Relaxed structures: ScInZnSe3

Films of ScInZnSe3 with (010) faces were cut to different thicknesses. Each has the bulk's composition, and bare surfaces. Indices refer to the conventional cell of the ordered crystal (P21/m). The in-plane lattice was held at the bulk's, and all atoms relaxed.

ScInZnSe3 (P21/m), relaxed in PBEsol (GPAW):
{"group": "P2_1/m", "cell": {"a": 7.815, "b": 3.873, "c": 10.323, "beta": 110.73}, "sites": [["In", "2e", 0.2792, 0.75, 0.79], ["Sc", "2e", 0.3131, 0.25, 0.3595], ["Se", "2e", 0.0653, 0.75, 0.3421], ["Se", "2e", 0.2439, 0.25, 0.0693], ["Se", "2e", 0.4415, 0.25, 0.6325], ["Zn", "2e", 0.075, 0.75, 0.1112]]}

The (010) surface of ScInZnSe3 (P21/m), 3.9 Å film, relaxed in r2SCAN (VASP):
12
Lattice="10.6203 -0.0425 0 -2.8804 7.457 0 0 0 14.9398" pbc="T T F"
Se 3.377 0.252 5.993
Se 3.046 4.628 6.032
In 6.365 1.564 6.782
Zn -1.712 7.4 6.751
Se 7.489 5.483 7.047
Sc 2.749 2.406 7.28
Sc 4.991 5.008 7.66
Se 0.251 1.932 7.893
Zn 9.452 0.014 8.189
In 1.375 5.851 8.157
Se 4.694 2.786 8.908
Se 4.363 7.162 8.947

The (010) surface of ScInZnSe3 (P21/m), 3.9 Å film, relaxed in PBEsol (GPAW):
12
Lattice="10.3229 0.0037 0 -2.7679 7.3075 0 0 0 14.9398" pbc="T T F"
Se 3.153 4.524 5.912
Se 3.381 0.279 6.04
Zn -1.613 7.254 6.751
In 6.094 1.651 6.852
Sc 2.621 2.434 7.25
Se 7.475 5.328 7.339
Se 0.08 1.984 7.601
Sc 4.935 4.877 7.69
In 1.461 5.66 8.088
Zn 9.168 0.057 8.189
Se 4.174 7.032 8.9
Se 4.402 2.787 9.027

The (010) surface of ScInZnSe3 (P21/m), 5.8 Å film, relaxed in r2SCAN (VASP):
18
Lattice="10.6203 -0.0425 0 -2.8804 7.457 0 0 0 16.8795" pbc="T T F"
Se 6.916 5.783 6.184
In -0.692 3.717 6.286
Se 2.238 3.801 6.33
Se 3.126 0.168 6.511
Zn -2.063 7.451 6.654
Sc 4.474 4.873 6.761
Se -0.164 1.503 8.44
Sc 2.708 2.112 8.44
Se 5.224 3.072 8.44
In 0.336 5.67 8.44
Se 3.855 6.742 8.44
Zn 6.299 6.721 8.44
Sc 4.474 4.873 10.118
Zn -2.063 7.451 10.226
Se 3.126 0.168 10.369
Se 2.238 3.801 10.549
In -0.692 3.717 10.593
Se 6.916 5.783 10.695

The (010) surface of ScInZnSe3 (P21/m), 5.8 Å film, relaxed in PBEsol (GPAW):
18
Lattice="10.3229 0.0037 0 -2.7679 7.3075 0 0 0 16.8795" pbc="T T F"
Se 6.808 5.653 6.181
In -0.869 3.677 6.381
Se 2.119 3.766 6.378
Se 3.148 0.194 6.528
Zn 0.846 0.021 6.671
Sc 4.356 4.805 6.781
Se -0.186 1.483 8.44
Sc 2.622 2.077 8.44
Se 5.137 3.034 8.44
In 0.451 5.508 8.44
Zn 6.213 6.55 8.44
Se 3.776 6.677 8.44
Sc 4.356 4.805 10.099
Zn 0.846 0.021 10.208
Se 3.148 0.194 10.352
In -0.869 3.677 10.499
Se 2.119 3.766 10.502
Se 6.808 5.653 10.699

The (010) surface of ScInZnSe3 (P21/m), 7.8 Å film, relaxed in r2SCAN (VASP):
24
Lattice="10.6203 -0.0425 0 -2.8804 7.457 0 0 0 18.8193" pbc="T T F"
Se 3.02 0.594 6.131
Se 6.802 6.244 6.11
Se 2.257 4.381 6.406
Zn 0.763 0.451 6.61
Sc 4.459 5.429 7.082
In 8.085 3.682 7.156
In 0.112 5.62 7.687
Sc 2.865 2.37 8.105
Se 5.35 3.429 8.393
Zn 6.546 7.074 8.512
Se 0.072 1.806 8.578
Se 4.168 7.114 8.966
Se 3.572 0.301 9.853
Se 7.668 5.609 10.241
Zn 1.194 0.341 10.307
Se 2.39 3.985 10.426
Sc 4.875 5.044 10.714
In 7.627 1.795 11.133
Sc 3.281 1.985 11.738
In -0.345 3.733 11.663
Zn 6.977 6.963 12.209
Se 5.483 3.034 12.413
Se 0.938 1.17 12.709
Se 4.72 6.821 12.689

The (010) surface of ScInZnSe3 (P21/m), 7.8 Å film, relaxed in PBEsol (GPAW):
24
Lattice="10.3229 0.0037 0 -2.7679 7.3075 0 0 0 18.8193" pbc="T T F"
Se 6.667 6.082 6.115
Se 3.056 0.477 6.242
Se 2.199 4.183 6.385
Zn 0.799 0.362 6.689
Sc 4.347 5.287 7.083
In 7.953 3.633 7.361
In 0.228 5.433 7.883
Sc 2.817 2.273 8.144
Se 5.255 3.362 8.465
Zn 6.368 6.945 8.482
Se 0.061 1.78 8.595
Se 3.988 7.015 8.892
Se 3.567 0.296 9.928
Se 7.494 5.531 10.224
Zn 1.187 0.366 10.337
Se 2.3 3.949 10.355
Sc 4.738 5.038 10.675
In 7.327 1.878 10.937
In -0.398 3.678 11.459
Sc 3.208 2.024 11.736
Zn 6.756 6.949 12.13
Se 5.356 3.129 12.434
Se 4.499 6.834 12.578
Se 0.888 1.229 12.705
